Relaxed structures: VTeSe4

In VTeSe4, one Te atom in 6 was replaced by Sb, Bi or Po. All runs used one cell of 36 atoms, in which the atoms and the lattice relaxed.

VTeSe4 (C2/m), spin-polarized, relaxed in r2SCAN+D3(BJ):
{"group": "C2/m", "cell": {"a": 12.252, "b": 3.655, "c": 6.652, "beta": 99.11}, "sites": [["Se", "4i", 0.1195, 0.5, 0.8827], ["Se", "4i", 0.1286, 0, 0.3406], ["Te", "2d", 0, 0.5, 0.5], ["V", "2a", 0, 0, 0]]}

Sb substituting for Te in VTeSe4 (C2/m), 1 in 6, spin-polarized, relaxed in r2SCAN+D3(BJ):
{"group": "C2/m", "cell": {"a": 16.61, "b": 10.957, "c": 12.259, "beta": 127.86}, "sites": [["Sb", "2d", 0, 0.5, 0.5], ["Se", "4i", 0.0796, 0, 0.7083], ["Se", "4i", 0.0797, 0.5, 0.2082], ["Se", "4i", 0.1874, 0.5, 0.5684], ["Se", "4i", 0.1911, 0, 0.0715], ["Se", "8j", 0.0773, 0.3355, 0.7056], ["Se", "8j", 0.0809, 0.1661, 0.2093], ["Se", "8j", 0.191, 0.1663, 0.5717], ["Se", "8j", 0.1916, 0.3329, 0.0715], ["Te", "2a", 0, 0, 0], ["Te", "4g", 0, 0.3333, 0], ["Te", "4h", 0, 0.1672, 0.5], ["V", "4i", 0.2496, 0, 0.7496], ["V", "8j", 0.25, 0.1668, 0.2496]]}

Sb substituting for Te in VTeSe4 (C2/m), 1 in 6, spin-polarized, relaxed in rVV10:
{"group": "C2/m", "cell": {"a": 16.822, "b": 11.104, "c": 12.141, "beta": 126.59}, "sites": [["Sb", "2a", 0, 0, 0], ["Se", "4i", 0.0844, 0.5, 0.2166], ["Se", "4i", 0.0852, 0, 0.7172], ["Se", "4i", 0.1911, 0, 0.069], ["Se", "4i", 0.1925, 0.5, 0.5698], ["Se", "8j", 0.0842, 0.1676, 0.216], ["Se", "8j", 0.0851, 0.3333, 0.7168], ["Se", "8j", 0.1918, 0.333, 0.0697], ["Se", "8j", 0.1926, 0.1669, 0.5707], ["Te", "2d", 0, 0.5, 0.5], ["Te", "4g", 0, 0.3324, 0], ["Te", "4h", 0, 0.167, 0.5], ["V", "4i", 0.249, 0.5, 0.2492], ["V", "8j", 0.2493, 0.1656, 0.2495]]}

Bi substituting for Te in VTeSe4 (C2/m), 1 in 6, spin-polarized, relaxed in r2SCAN+D3(BJ):
{"group": "C2/m", "cell": {"a": 16.643, "b": 10.967, "c": 12.203, "beta": 127.51}, "sites": [["Bi", "2a", 0, 0, 0], ["Se", "4i", 0.081, 0.5, 0.2085], ["Se", "4i", 0.0813, 0, 0.7113], ["Se", "4i", 0.1905, 0.5, 0.5705], ["Se", "4i", 0.1972, 0, 0.0764], ["Se", "8j", 0.0795, 0.3322, 0.7077], ["Se", "8j", 0.0839, 0.1734, 0.2155], ["Se", "8j", 0.1901, 0.1653, 0.5715], ["Se", "8j", 0.1906, 0.333, 0.0703], ["Te", "2d", 0, 0.5, 0.5], ["Te", "4g", 0, 0.3322, 0], ["Te", "4h", 0, 0.1656, 0.5], ["V", "4i", 0.2496, 0.5, 0.2485], ["V", "8j", 0.2495, 0.3328, 0.7489]]}

Bi substituting for Te in VTeSe4 (C2/m), 1 in 6, spin-polarized, relaxed in rVV10:
{"group": "C2/m", "cell": {"a": 16.839, "b": 11.144, "c": 12.113, "beta": 126.26}, "sites": [["Bi", "2a", 0, 0, 0], ["Se", "4i", 0.0847, 0.5, 0.2154], ["Se", "4i", 0.086, 0, 0.719], ["Se", "4i", 0.1921, 0.5, 0.5691], ["Se", "4i", 0.1989, 0, 0.0743], ["Se", "8j", 0.0838, 0.3319, 0.7145], ["Se", "8j", 0.0882, 0.1724, 0.2231], ["Se", "8j", 0.1918, 0.3325, 0.0695], ["Se", "8j", 0.1918, 0.1656, 0.5706], ["Te", "2d", 0, 0.5, 0.5], ["Te", "4g", 0, 0.3319, 0], ["Te", "4h", 0, 0.1657, 0.5], ["V", "4i", 0.2498, 0.5, 0.2494], ["V", "8j", 0.2491, 0.1658, 0.2499]]}

Po substituting for Te in VTeSe4 (C2/m), 1 in 6, spin-polarized, relaxed in r2SCAN+D3(BJ):
{"group": "C2/m", "cell": {"a": 16.616, "b": 10.988, "c": 12.243, "beta": 127.5}, "sites": [["Po", "2d", 0, 0.5, 0.5], ["Se", "4i", 0.0798, 0, 0.7078], ["Se", "4i", 0.0801, 0.5, 0.2092], ["Se", "4i", 0.1912, 0, 0.0719], ["Se", "4i", 0.1969, 0.5, 0.5758], ["Se", "8j", 0.0789, 0.1672, 0.2072], ["Se", "8j", 0.0822, 0.3285, 0.7129], ["Se", "8j", 0.191, 0.1668, 0.5713], ["Se", "8j", 0.1911, 0.3343, 0.0718], ["Te", "2a", 0, 0, 0], ["Te", "4g", 0, 0.3333, 0], ["Te", "4h", 0, 0.1663, 0.5], ["V", "4i", 0.25, 0.5, 0.2507], ["V", "8j", 0.2492, 0.1678, 0.249]]}

Po substituting for Te in VTeSe4 (C2/m), 1 in 6, spin-polarized, relaxed in rVV10:
{"group": "C2/m", "cell": {"a": 16.834, "b": 11.158, "c": 12.143, "beta": 126.3}, "sites": [["Po", "2a", 0, 0, 0], ["Se", "4i", 0.0844, 0.5, 0.2157], ["Se", "4i", 0.0847, 0, 0.7175], ["Se", "4i", 0.1924, 0.5, 0.5706], ["Se", "4i", 0.1977, 0, 0.0748], ["Se", "8j", 0.0833, 0.3323, 0.7146], ["Se", "8j", 0.0864, 0.1709, 0.2203], ["Se", "8j", 0.1917, 0.1653, 0.5698], ["Se", "8j", 0.1923, 0.3331, 0.0696], ["Te", "2d", 0, 0.5, 0.5], ["Te", "4g", 0, 0.3338, 0], ["Te", "4h", 0, 0.1657, 0.5], ["V", "4i", 0.2497, 0.5, 0.2481], ["V", "8j", 0.2488, 0.3311, 0.748]]}
